Triclinic W12TaMo from first principles

This crystal was built from W6Mo (C2/m; itself made from W by substitution) by replacing 50% of the Mo by Ta in an ordered pattern.

How was it computed?
Structure relaxed by r2SCAN in our DFT code. Relaxed separately: PBEsol (our DFT code) and the machine-learned potential PET-OMat-S.

Computing times, on virtual CPUs of a shared Intel Xeon (Granite Rapids) server
Method | k-points | One run
r2SCAN (our DFT code) | 7×7×4 | 3.6 min on 4 CPUs
r2SCAN (VASP) | 7×7×4 | not given
PBEsol (our DFT code) | 7×7×4 | 4.1 min on 2 CPUs
SCAN (VASP) | 7×7×4 | not given
PET-OMat-S | n/a | under 1 s on 1 CPU
One run is the wall time to compute the 14-atom cell from scratch, at fixed geometry with those k-points, plus any analysis of its bands, orbitals and charges, which differs between methods.

The density of states is a broadened average over interpolated bands, and can be 20% or more from the value at the Fermi level itself.

What does the calculation predict?
Formation energy (eV/atom): r2SCAN gives −0.037, PBEsol gives −0.038, PET-OMat-S gives −0.037
Volume per atom (Å³): r2SCAN gives 16.01, PBEsol gives 15.77, PET-OMat-S gives 16.26
Bulk modulus (GPa): PBEsol gives 313, PET-OMat-S gives 284
Density of states within 0.4 eV of E_F (states/eV per atom): r2SCAN gives 0.39, PBEsol gives 0.44
Shear modulus (GPa): PBEsol gives 149, PET-OMat-S gives 131
Debye temperature from elasticity (K): PBEsol gives 374, PET-OMat-S gives 353

It has no band gap in r2SCAN, and the states at the Fermi level are mainly W d.

What is known of its stability?
At 0 K, PBEsol finds no imaginary vibration at the zone centre. Its r2SCAN energy of mixing from W6Mo and W6Ta in the C2/m structure is −12 meV/atom.

Where are the atoms?
data_W12TaMo
_symmetry_space_group_name_H-M 'P-1'
_symmetry_Int_Tables_number 2
_cell_length_a 5.263
_cell_length_b 5.263
_cell_length_c 9.409
_cell_angle_alpha 75.27
_cell_angle_beta 81.22
_cell_angle_gamma 62.85
loop_
_atom_site_label
_atom_site_fract_x
_atom_site_fract_y
_atom_site_fract_z
Ta1 0 0 0
Mo1 0.5 0.5 0
W1 0.1439 0.7121 0.2879
W2 0.6448 0.2121 0.2862
W3 0.2149 0.071 0.4291
W4 0.2858 0.4294 0.5706
W5 0.0732 0.3583 0.1444
W6 0.4304 0.1453 0.856